Relaxed structures: IrSbS

In IrSbS, every Sb atom was replaced by P or Nb. Each began in the structure of IrSbS, and the atoms and the lattice relaxed within its symmetry.

IrSbS (Pmn21), relaxed in LDA (GPAW):
{"group": "Pmn2_1", "cell": {"a": 3.818, "b": 4.866, "c": 5.978}, "sites": [["Ir", "2a", 0, 0.2747, 0.0003], ["S", "2a", 0, 0.4535, 0.6294], ["Sb", "2a", 0, 0.0375, 0.378]]}

IrNbS (Pmn21), held on the lattice of IrSbS, relaxed in LDA (GPAW):
{"group": "Pmn2_1", "cell": {"a": 3.819, "b": 4.866, "c": 5.98}, "sites": [["Ir", "2a", 0, 0.2216, 0.9816], ["Nb", "2a", 0, 0.0847, 0.4012], ["S", "2a", 0, 0.4911, 0.6249]]}
